Relaxed structures: MgZnSSe

Biaxial strain was applied to MgZnSSe in the (001) plane. Positive strain is tensile. Indices refer to the conventional cell of the ordered crystal (Pm). The atoms and the rest of the lattice relaxed, so that the only stress is the imposed one.

MgZnSSe (Pm), -1.6% biaxial strain in the (001) plane, relaxed in PBEsol (VASP):
{"group": "Pm", "cell": {"a": 5.575, "b": 3.916, "c": 8.087, "beta": 90.01}, "sites": [["Mg", "1a", 0.0108, 0, 0.3843], ["Mg", "1a", 0.9824, 0, 0.8658], ["S", "1a", 0.7376, 0, 0.6182], ["S", "1b", 0.2665, 0.5, 0.3801], ["Se", "1a", 0.7413, 0, 0.1312], ["Se", "1b", 0.2676, 0.5, 0.8703], ["Zn", "1b", 0.4856, 0.5, 0.1344], ["Zn", "1b", 0.5084, 0.5, 0.6157]]}

MgZnSSe (Pm), -1.6% biaxial strain in the (001) plane, relaxed in LDA (GPAW):
{"group": "Pm", "cell": {"a": 5.517, "b": 3.866, "c": 7.981, "beta": 90.02}, "sites": [["Mg", "1a", 0.0107, 0, 0.3841], ["Mg", "1a", 0.9824, 0, 0.8658], ["S", "1a", 0.7363, 0, 0.6182], ["S", "1b", 0.2679, 0.5, 0.38], ["Se", "1a", 0.7403, 0, 0.1311], ["Se", "1b", 0.2684, 0.5, 0.8704], ["Zn", "1b", 0.4858, 0.5, 0.1342], ["Zn", "1b", 0.5082, 0.5, 0.6162]]}

MgZnSSe (Pm), -1.6% biaxial strain in the (001) plane, relaxed in r2SCAN (VASP):
{"group": "Pm", "cell": {"a": 5.574, "b": 3.935, "c": 8.12, "beta": 90.01}, "sites": [["Mg", "1a", 0.0104, 0, 0.3838], ["Mg", "1a", 0.9828, 0, 0.8661], ["S", "1a", 0.7397, 0, 0.6186], ["S", "1b", 0.2645, 0.5, 0.3801], ["Se", "1a", 0.7426, 0, 0.1308], ["Se", "1b", 0.2652, 0.5, 0.8703], ["Zn", "1b", 0.4862, 0.5, 0.134], ["Zn", "1b", 0.5086, 0.5, 0.6162]]}

MgZnSSe (Pm), -0.8% biaxial strain in the (001) plane, relaxed in PBEsol (VASP):
{"group": "Pm", "cell": {"a": 5.62, "b": 3.948, "c": 8.029, "beta": 90.02}, "sites": [["Mg", "1a", 0.0123, 0, 0.3843], ["Mg", "1a", 0.9841, 0, 0.8658], ["S", "1a", 0.7363, 0, 0.6182], ["S", "1b", 0.2652, 0.5, 0.3802], ["Se", "1a", 0.7393, 0, 0.1313], ["Se", "1b", 0.2661, 0.5, 0.8702], ["Zn", "1b", 0.487, 0.5, 0.1343], ["Zn", "1b", 0.5098, 0.5, 0.6158]]}

MgZnSSe (Pm), -0.8% biaxial strain in the (001) plane, relaxed in LDA (GPAW):
{"group": "Pm", "cell": {"a": 5.562, "b": 3.898, "c": 7.924, "beta": 90.02}, "sites": [["Mg", "1a", 0.0122, 0, 0.3841], ["Mg", "1a", 0.9842, 0, 0.8659], ["S", "1a", 0.7349, 0, 0.6181], ["S", "1b", 0.2666, 0.5, 0.3801], ["Se", "1a", 0.7383, 0, 0.1312], ["Se", "1b", 0.2669, 0.5, 0.8703], ["Zn", "1b", 0.4872, 0.5, 0.1342], ["Zn", "1b", 0.5096, 0.5, 0.6161]]}

MgZnSSe (Pm), -0.8% biaxial strain in the (001) plane, relaxed in r2SCAN (VASP):
{"group": "Pm", "cell": {"a": 5.619, "b": 3.967, "c": 8.065, "beta": 90.02}, "sites": [["Mg", "1a", 0.0118, 0, 0.3838], ["Mg", "1a", 0.9846, 0, 0.8662], ["S", "1a", 0.7386, 0, 0.6186], ["S", "1b", 0.2633, 0.5, 0.3802], ["Se", "1a", 0.7407, 0, 0.1309], ["Se", "1b", 0.2638, 0.5, 0.8702], ["Zn", "1b", 0.4871, 0.5, 0.134], ["Zn", "1b", 0.51, 0.5, 0.6162]]}

MgZnSSe (Pm), +0.8% biaxial strain in the (001) plane, relaxed in PBEsol (VASP):
{"group": "Pm", "cell": {"a": 5.71, "b": 4.012, "c": 7.922, "beta": 90.02}, "sites": [["Mg", "1a", 0.0149, 0, 0.3841], ["Mg", "1a", 0.987, 0, 0.8658], ["S", "1a", 0.734, 0, 0.618], ["S", "1b", 0.2632, 0.5, 0.3803], ["Se", "1a", 0.7359, 0, 0.1313], ["Se", "1b", 0.2632, 0.5, 0.8701], ["Zn", "1b", 0.4898, 0.5, 0.1343], ["Zn", "1b", 0.512, 0.5, 0.6161]]}

MgZnSSe (Pm), +0.8% biaxial strain in the (001) plane, relaxed in LDA (GPAW):
{"group": "Pm", "cell": {"a": 5.652, "b": 3.96, "c": 7.819, "beta": 90.03}, "sites": [["Mg", "1a", 0.0147, 0, 0.384], ["Mg", "1a", 0.9872, 0, 0.866], ["S", "1a", 0.7327, 0, 0.6181], ["S", "1b", 0.2645, 0.5, 0.3803], ["Se", "1a", 0.7347, 0, 0.1313], ["Se", "1b", 0.2643, 0.5, 0.8701], ["Zn", "1b", 0.4898, 0.5, 0.1341], ["Zn", "1b", 0.5121, 0.5, 0.6161]]}

MgZnSSe (Pm), +0.8% biaxial strain in the (001) plane, relaxed in r2SCAN (VASP):
{"group": "Pm", "cell": {"a": 5.71, "b": 4.031, "c": 7.96, "beta": 90.01}, "sites": [["Mg", "1a", 0.0141, 0, 0.3837], ["Mg", "1a", 0.9878, 0, 0.8662], ["S", "1a", 0.7364, 0, 0.6185], ["S", "1b", 0.261, 0.5, 0.3802], ["Se", "1a", 0.7376, 0, 0.1309], ["Se", "1b", 0.2614, 0.5, 0.8702], ["Zn", "1b", 0.49, 0.5, 0.1342], ["Zn", "1b", 0.5116, 0.5, 0.616]]}

MgZnSSe (Pm), +1.6% biaxial strain in the (001) plane, relaxed in PBEsol (VASP):
{"group": "Pm", "cell": {"a": 5.756, "b": 4.044, "c": 7.874, "beta": 90.02}, "sites": [["Mg", "1a", 0.0159, 0, 0.384], ["Mg", "1a", 0.9883, 0, 0.8659], ["S", "1a", 0.7331, 0, 0.618], ["S", "1b", 0.2623, 0.5, 0.3803], ["Se", "1a", 0.7344, 0, 0.1313], ["Se", "1b", 0.262, 0.5, 0.8701], ["Zn", "1b", 0.4911, 0.5, 0.1342], ["Zn", "1b", 0.5129, 0.5, 0.6162]]}

MgZnSSe (Pm), +1.6% biaxial strain in the (001) plane, relaxed in LDA (GPAW):
{"group": "Pm", "cell": {"a": 5.697, "b": 3.992, "c": 7.771, "beta": 90.03}, "sites": [["Mg", "1a", 0.0157, 0, 0.3839], ["Mg", "1a", 0.9886, 0, 0.8661], ["S", "1a", 0.7318, 0, 0.6181], ["S", "1b", 0.2636, 0.5, 0.3803], ["Se", "1a", 0.7331, 0, 0.1313], ["Se", "1b", 0.2631, 0.5, 0.87], ["Zn", "1b", 0.491, 0.5, 0.1341], ["Zn", "1b", 0.5131, 0.5, 0.6161]]}

MgZnSSe (Pm), +1.6% biaxial strain in the (001) plane, relaxed in r2SCAN (VASP):
{"group": "Pm", "cell": {"a": 5.755, "b": 4.063, "c": 7.913, "beta": 90.02}, "sites": [["Mg", "1a", 0.0152, 0, 0.3836], ["Mg", "1a", 0.9891, 0, 0.8663], ["S", "1a", 0.7358, 0, 0.6185], ["S", "1b", 0.2602, 0.5, 0.3802], ["Se", "1a", 0.7362, 0, 0.1309], ["Se", "1b", 0.2602, 0.5, 0.8702], ["Zn", "1b", 0.4909, 0.5, 0.1342], ["Zn", "1b", 0.5126, 0.5, 0.6161]]}

MgZnSSe (Pm), +1.6% biaxial strain in the (001) plane, other dimensions held, relaxed in PBEsol (VASP):
{"group": "Pm", "cell": {"a": 5.756, "b": 4.044, "c": 7.974, "beta": 90.02}, "sites": [["Mg", "1a", 0.0146, 0, 0.3841], ["Mg", "1a", 0.9873, 0, 0.8658], ["S", "1a", 0.7341, 0, 0.6182], ["S", "1b", 0.2633, 0.5, 0.3802], ["Se", "1a", 0.7355, 0, 0.1311], ["Se", "1b", 0.2633, 0.5, 0.8702], ["Zn", "1b", 0.4903, 0.5, 0.1344], ["Zn", "1b", 0.5115, 0.5, 0.616]]}

MgZnSSe (Pm), +1.6% biaxial strain in the (001) plane, other dimensions held, relaxed in LDA (GPAW):
{"group": "Pm", "cell": {"a": 5.697, "b": 3.992, "c": 7.871, "beta": 90.02}, "sites": [["Mg", "1a", 0.0145, 0, 0.3839], ["Mg", "1a", 0.9875, 0, 0.866], ["S", "1a", 0.7327, 0, 0.6182], ["S", "1b", 0.2648, 0.5, 0.3802], ["Se", "1a", 0.7342, 0, 0.1311], ["Se", "1b", 0.2644, 0.5, 0.8702], ["Zn", "1b", 0.4902, 0.5, 0.1342], ["Zn", "1b", 0.5118, 0.5, 0.6161]]}

MgZnSSe (Pm), +1.6% biaxial strain in the (001) plane, other dimensions held, relaxed in r2SCAN (VASP):
{"group": "Pm", "cell": {"a": 5.755, "b": 4.063, "c": 8.011, "beta": 90.02}, "sites": [["Mg", "1a", 0.0139, 0, 0.3838], ["Mg", "1a", 0.9881, 0, 0.8664], ["S", "1a", 0.7366, 0, 0.6187], ["S", "1b", 0.2611, 0.5, 0.38], ["Se", "1a", 0.7372, 0, 0.1309], ["Se", "1b", 0.2614, 0.5, 0.8702], ["Zn", "1b", 0.4902, 0.5, 0.1343], ["Zn", "1b", 0.5115, 0.5, 0.6157]]}
